ZrSn2S4Se2 (Cm)

The starting structure is that of SnS2 (P-3m1), with 1/3 of the Sn replaced by Zr and 1/3 of the S replaced by Se in one ordered arrangement.

HSE06+D3: hybrid DFT (VASP), gave the structure
r2SCAN+D3(BJ): meta-GGA DFT (VASP), relaxed for itself
PET-OMat-S+D3(BJ): machine-learned potential, relaxed for itself

Computing times, on virtual CPUs of a shared Intel Xeon server
Method | k-points | One run
HSE06+D3 (VASP) | 4×4×2 | 6.8 min on 16 CPUs
r2SCAN+D3(BJ) (VASP) | 7×7×3 | 3.4 min on 2 CPUs
LAK (VASP) | 7×7×3 | 9.2 min on 1 CPU
TASK (VASP) | 7×7×3 | 28 min on 1 CPU
CAM-B3LYP (VASP) | 4×4×2 | 5.8 min on 16 CPUs
PET-OMat-S+D3(BJ) | n/a | under 1 s on 1 CPU
One run is the wall time to compute the 9-atom cell from scratch, at fixed geometry with those k-points, plus any analysis of its bands, orbitals and charges, which differs between methods. Semilocal runs correct the energies, forces and stresses of HSE06+D3 (VASP) for a coarse k-mesh, and a single run's time leaves them out.

The formation energy's elemental references include the S8 molecule. HSE06+D3 (VASP): In tests on layered crystals, this functional mostly had a layer's own lattice within 1%, but put the layers 2 to 3% too far apart. The HSE06+D3 k-mesh is coarse, which can put its gap about 0.05 eV off.

Method | Band gap (eV) | Formation energy (eV/atom) | Volume per atom (Å³) | Bulk modulus (GPa)
HSE06+D3 | 1.21 | n/a | 24.75 | n/a
r2SCAN+D3(BJ) | 0.75 | −0.907 | 24.31 | n/a
PET-OMat-S+D3(BJ) | n/a | −0.811 | 23.55 | 31

In HSE06+D3 the gap is indirect; the valence edge is mainly Se p. CAM-B3LYP typically makes a semiconductor's gap 2.5 eV too wide. The hybrid CAM-B3LYP in the program VASP disagrees on the band gap, giving 3.81 eV. Rev-vdW-DF2 in the program VASP disagrees on the band gap, giving 0.27 eV.

At 0 K, PET-OMat-S+D3(BJ) finds no imaginary vibration in a supercell of 36 atoms.

data_ZrSn2S4Se2
_symmetry_space_group_name_H-M 'Cm'
_symmetry_Int_Tables_number 8
_cell_length_a 13.882
_cell_length_b 3.703
_cell_length_c 9.052
_cell_angle_alpha 90
_cell_angle_beta 106.8
_cell_angle_gamma 90
loop_
_atom_site_label
_atom_site_fract_x
_atom_site_fract_y
_atom_site_fract_z
S1 0.6285 0 0.0363
S2 0.3637 0 0.9638
S3 0.2992 0 0.3606
S4 0.0338 0 0.3051
Se1 0.9791 0 0.6989
Se2 0.6968 0 0.6361
Zr1 0.9935 0 0.0136
Sn1 0.6672 0 0.3273
Sn2 0.3382 0 0.6583